Relaxed structures: SnMoS2Se2

In SnMoS2Se2, one S atom in 12 (site 1 of 4) was replaced by P, Cl or Sb. All runs used one cell of 36 atoms, in which the atoms and the lattice relaxed.

SnMoS2Se2 (P1), relaxed in r2SCAN+rVV10:
36
Lattice="-1.5141 3.3847 6.2887 1.5124 6.804 -6.3071 -12.8614 -1.6985 1.039" pbc="T T T"
Se -0.373 6.817 -4.458
Sn -8.422 5.101 -2.783
Sn -2.561 3.397 -2.704
Sn -2.561 6.794 -2.71
Se -4.493 1.703 -1.684
Se -4.493 5.099 -1.69
Se -1.249 1.701 -0.977
Se -1.249 5.097 -0.983
Se -1.25 8.493 -0.989
S -11.097 1.689 -0.483
S -11.098 5.085 -0.49
S -8.1 1.688 -0.232
S -8.1 5.084 -0.238
S -8.101 8.48 -0.245
Mo -9.77 -0.008 0.495
Mo -3.25 1.707 0.534
Mo -9.771 3.388 0.489
Mo -3.251 5.104 0.528
Mo -9.772 6.785 0.483
Mo -3.252 8.5 0.522
Se -5.083 6.804 1.046
Se -5.082 0.012 1.058
Se -5.082 3.408 1.052
Se -1.886 3.41 1.843
Se -1.887 6.806 1.837
S -11.436 -0.005 2.317
S -11.436 3.391 2.311
S -11.437 6.787 2.305
S -8.314 -0.007 2.499
S -8.315 3.389 2.493
S -8.315 6.786 2.487
Sn -9.935 1.693 3.518
Sn -9.936 5.089 3.512
Sn -4.074 3.386 3.591
Se -6.006 1.691 4.611
S -12.611 1.677 5.811

SnMoS2Se2 (P1), relaxed in rVV10:
36
Lattice="-1.4941 3.445 6.4997 1.4862 6.9428 -6.5297 -12.5997 -1.7249 1.0939" pbc="T T T"
Se -0.276 6.959 -4.65
Sn -2.58 3.462 -2.826
Sn -8.4 5.214 -2.762
Sn -2.583 6.925 -2.836
Se -4.525 1.74 -1.651
Se -4.527 5.202 -1.661
Se -1.178 8.662 -1.052
Se -1.173 1.737 -1.032
Se -1.176 5.199 -1.042
S -10.767 1.723 -0.607
S -10.769 5.186 -0.617
S -7.816 1.724 -0.026
S -7.819 5.187 -0.036
S -7.821 8.649 -0.046
Mo -3.125 1.741 0.535
Mo -3.128 5.204 0.525
Mo -3.13 8.666 0.515
Mo -9.52 -0.003 0.585
Mo -9.523 3.459 0.575
Mo -9.526 6.922 0.565
Se -5.005 6.938 1.043
Se -5 0.013 1.063
Se -5.003 3.475 1.053
Se -1.765 3.479 1.87
Se -1.768 6.942 1.86
S -11.29 0.001 2.171
S -11.293 3.463 2.161
S -11.295 6.926 2.151
S -8.169 0.002 2.643
S -8.172 3.464 2.633
S -8.175 6.927 2.623
Sn -4.072 3.445 3.684
Sn -9.891 5.197 3.748
Sn -9.889 1.734 3.758
Se -6.016 1.722 4.859
S -12.258 1.706 5.903

P substituting for S (site 1 of 4) in SnMoS2Se2 (P1), 1 in 12, relaxed in r2SCAN+rVV10:
36
Lattice="-1.3386 3.3274 6.303 1.3259 6.8763 -6.4215 -12.5933 -1.6976 0.7808" pbc="T T T"
Se -0.456 6.869 -4.444
Sn -2.556 3.581 -2.998
Sn -8.703 5.015 -2.78
Sn -2.653 6.812 -2.676
Se -4.514 5.059 -1.787
Se -3.883 1.693 -1.7
Se -1.267 8.77 -1.161
S -10.69 1.774 -1.108
Se -1.212 4.95 -1.112
S -10.691 5.063 -0.909
Se -0.814 1.675 -0.727
S -7.788 1.628 -0.334
S -7.765 5.071 -0.3
S -7.781 8.525 -0.315
Mo -9.58 -0.01 0.099
Mo -9.415 6.81 0.245
Mo -9.416 3.33 0.261
Mo -3.178 5.079 0.416
Mo -3.192 8.636 0.425
Mo -3.014 1.719 0.646
Se -4.995 3.408 0.879
Se -4.987 6.839 0.896
Se -4.952 0.111 1.143
S -11.668 -0.003 1.372
Se -1.77 6.864 1.606
S -11.257 6.846 1.746
S -11.225 3.283 1.812
Se -1.799 3.568 1.884
P -8.778 -0.032 2.34
S -8.173 3.365 2.373
S -8.213 6.806 2.365
Sn -4.047 3.059 3.321
Sn -9.947 5.08 3.339
Sn -9.934 1.841 3.592
Se -5.919 1.693 4.684
S -12 1.459 5.25

P substituting for S (site 1 of 4) in SnMoS2Se2 (P1), 1 in 12, relaxed in rVV10:
36
Lattice="-1.4505 3.397 6.5116 1.4229 6.9915 -6.6218 -12.5861 -1.7065 1.0178" pbc="T T T"
Se -0.344 7.003 -4.557
Sn -2.534 3.635 -3.03
Sn -8.621 5.116 -2.73
Sn -2.64 6.929 -2.735
Se -3.971 1.74 -1.655
Se -4.551 5.148 -1.72
Se -1.247 8.955 -1.107
Se -1.173 5.042 -1.031
S -10.695 1.812 -0.917
S -10.716 5.163 -0.753
Se -0.839 1.711 -0.73
S -7.768 1.676 -0.12
S -7.774 5.178 -0.131
S -7.772 8.705 -0.145
Mo -9.561 0.01 0.302
Mo -9.449 6.955 0.419
Mo -9.451 3.404 0.453
Mo -3.153 5.173 0.487
Mo -3.181 8.791 0.488
Mo -3.036 1.748 0.699
Se -5.03 3.475 0.943
Se -5.005 6.961 0.959
Se -4.986 0.104 1.194
S -11.652 0.016 1.628
Se -1.756 6.998 1.713
S -11.284 6.978 1.897
S -11.248 3.367 1.998
Se -1.816 3.6 2.002
P -8.721 -0.015 2.531
S -8.133 3.433 2.548
S -8.168 6.983 2.508
Sn -4.185 3.148 3.503
Sn -9.883 5.2 3.629
Sn -9.948 1.881 3.856
Se -6.069 1.719 4.949
S -12.11 1.541 5.613

Cl substituting for S (site 1 of 4) in SnMoS2Se2 (P1), 1 in 12, relaxed in r2SCAN+rVV10:
36
Lattice="-1.3653 3.3656 6.2759 1.3719 6.7865 -6.303 -12.811 -1.7028 0.7717" pbc="T T T"
Se -0.452 6.795 -4.567
Cl -6.752 6.788 -3.891
Sn -2.601 3.381 -2.789
Sn -2.645 6.761 -2.808
Sn -8.987 4.949 -2.703
Se -4.505 1.7 -1.752
Se -4.534 5.069 -1.735
Se -1.232 1.691 -1.096
Se -1.258 5.077 -1.13
Se -1.247 8.45 -1.141
S -10.904 5.05 -0.867
S -10.844 1.615 -0.836
S -7.9 1.703 -0.324
S -7.888 8.405 -0.328
S -7.955 5.062 -0.241
Mo -9.478 -0.001 0.324
Mo -9.605 3.328 0.334
Mo -9.612 6.784 0.324
Mo -3.21 1.7 0.447
Mo -3.212 5.078 0.442
Mo -3.198 8.46 0.429
Se -5.033 0.008 0.98
Se -5.038 3.389 1.008
Se -5.034 6.778 0.995
Se -1.811 3.392 1.725
Se -1.808 6.773 1.715
S -11.504 3.352 1.822
S -11.518 6.772 1.8
S -11.175 -0.008 1.981
S -8.458 3.302 2.443
S -8.478 6.848 2.425
Sn -10.23 5.068 3.375
Sn -3.965 3.361 3.5
Sn -10.293 1.808 3.555
Se -5.893 1.683 4.552
S -12.223 1.717 5.438

Cl substituting for S (site 1 of 4) in SnMoS2Se2 (P1), 1 in 12, relaxed in rVV10:
36
Lattice="-1.4536 3.4316 6.5077 1.4545 6.9161 -6.5352 -12.6874 -1.728 1.0029" pbc="T T T"
Se -0.307 6.926 -4.675
Cl -6.576 6.917 -3.93
Sn -2.615 3.451 -2.854
Sn -2.663 6.892 -2.864
Sn -8.852 5.061 -2.672
Se -4.53 1.734 -1.672
Se -4.57 5.164 -1.648
Se -1.167 1.732 -1.069
Se -1.205 5.174 -1.095
Se -1.196 8.62 -1.106
S -10.762 1.659 -0.687
S -10.819 5.156 -0.726
S -7.807 1.732 -0.132
S -7.869 5.163 -0.054
S -7.807 8.592 -0.143
Mo -9.415 0.001 0.497
Mo -3.112 1.735 0.512
Mo -9.535 3.404 0.518
Mo -3.123 5.175 0.509
Mo -9.534 6.921 0.508
Mo -3.112 8.627 0.495
Se -4.99 0.013 1.029
Se -5.002 6.909 1.037
Se -5 3.452 1.056
Se -1.749 3.462 1.849
Se -1.752 6.906 1.838
S -11.431 3.439 1.986
S -11.442 6.899 1.958
S -11.145 -0.01 2.106
S -8.319 3.358 2.602
S -8.337 6.991 2.587
Sn -10.072 5.17 3.646
Sn -4.06 3.426 3.671
Sn -10.237 1.83 3.81
Se -6.012 1.718 4.871
S -12.228 1.753 5.8

Sb substituting for S (site 1 of 4) in SnMoS2Se2 (P1), 1 in 12, relaxed in r2SCAN+rVV10:
36
Lattice="-1.8735 3.2923 6.3926 1.3695 6.833 -6.6385 -12.9753 -1.0725 1.4351" pbc="T T T"
Se -0.262 7.587 -4.691
Sb -6.321 6.456 -4.334
S -7.23 4.176 -3.742
Sn -2.007 7.622 -2.686
Sn -3.359 4.004 -2.505
Sn -9.392 4.947 -2.333
Se -4.372 8.559 -1.688
Se -4.94 2.046 -1.473
Se -5.144 5.575 -1.415
Se -1.578 2.214 -1.17
Se -1.691 5.567 -1.086
Se -1.188 9.184 -0.688
S -11.15 1.717 -0.631
S -11.351 5.072 -0.629
S -8.498 8.631 -0.167
S -8.23 1.845 0.151
S -8.481 5.264 0.197
Mo -9.846 0.05 0.479
Mo -10.232 6.949 0.522
Mo -3.329 2.232 0.636
Mo -3.524 5.641 0.639
Mo -3.422 8.931 0.611
Mo -10.019 3.442 0.674
Se -5.313 3.843 1.148
Se -5.367 7.301 1.171
Se -4.775 0.392 1.481
S -12.171 6.841 1.819
Se -2.165 4.006 1.907
S -12.035 3.354 2.036
Se -2.227 7.283 1.992
S -11.203 -0.096 2.272
S -8.963 3.379 2.817
Sn -10.875 1.911 3.746
Sn -4.941 3.919 3.749
Sn -11.007 5.081 3.925
S -12.772 1.57 5.639

Sb substituting for S (site 1 of 4) in SnMoS2Se2 (P1), 1 in 12, relaxed in rVV10:
36
Lattice="-1.9052 3.3078 6.6338 1.4792 6.9628 -6.9139 -12.9004 -1.1841 1.6304" pbc="T T T"
Se -0.117 7.665 -4.868
Sb -6.218 6.563 -4.38
S -7.109 4.216 -3.79
Sn -1.888 7.651 -2.744
Sn -3.285 4.015 -2.635
Sn -9.331 5.18 -2.324
Se -4.338 8.631 -1.705
Se -4.953 2.042 -1.414
Se -5.113 5.613 -1.391
Se -1.504 2.085 -1.196
Se -1.575 5.567 -1.051
Se -1.086 9.301 -0.682
S -11.03 1.758 -0.586
S -11.282 5.071 -0.472
S -8.384 8.697 0.007
S -8.14 1.798 0.32
S -8.366 5.272 0.315
Mo -9.853 0.008 0.55
Mo -3.257 2.174 0.646
Mo -3.437 5.698 0.647
Mo -3.371 9.032 0.623
Mo -10.117 6.956 0.661
Mo -9.916 3.468 0.822
Se -5.26 3.877 1.152
Se -5.339 7.38 1.152
Se -4.787 0.392 1.583
Se -2.093 3.992 1.929
S -12.099 6.836 2.021
Se -2.178 7.366 2.067
S -11.288 -0.092 2.266
S -11.882 3.328 2.306
S -8.748 3.426 2.985
Sn -5.059 3.891 3.878
Sn -10.582 1.78 4.006
Sn -10.752 5.094 4.059
S -12.753 1.481 5.998
